Relaxed structures: LaLuO3

Hydrostatic pressure was applied to LaLuO3. The atoms and the lattice relaxed at each pressure.

LaLuO3 (R-3c), at 4 GPa, relaxed in PBEsol (VASP):
{"group": "R-3c", "cell": {"a": 5.904, "c": 14.049}, "sites": [["La", "6a", 0, 0, 0.25], ["Lu", "6b", 0, 0, 0], ["O", "18e", 0, 0.3891, 0.25]]}

LaLuO3 (R-3c), at 8 GPa, relaxed in PBEsol (VASP):
{"group": "R-3c", "cell": {"a": 5.872, "c": 13.857}, "sites": [["La", "6a", 0, 0, 0.25], ["Lu", "6b", 0, 0, 0], ["O", "18e", 0, 0.3894, 0.25]]}

LaLuO3 (R-3c), at 12 GPa, relaxed in PBEsol (VASP):
{"group": "R-3c", "cell": {"a": 5.844, "c": 13.685}, "sites": [["La", "6a", 0, 0, 0.25], ["Lu", "6b", 0, 0, 0], ["O", "18e", 0, 0.3896, 0.25]]}

LaLuO3 (R-3c), at 16 GPa, relaxed in PBEsol (VASP):
{"group": "R-3c", "cell": {"a": 5.818, "c": 13.527}, "sites": [["La", "6a", 0, 0, 0.25], ["Lu", "6b", 0, 0, 0], ["O", "18e", 0, 0.3898, 0.25]]}
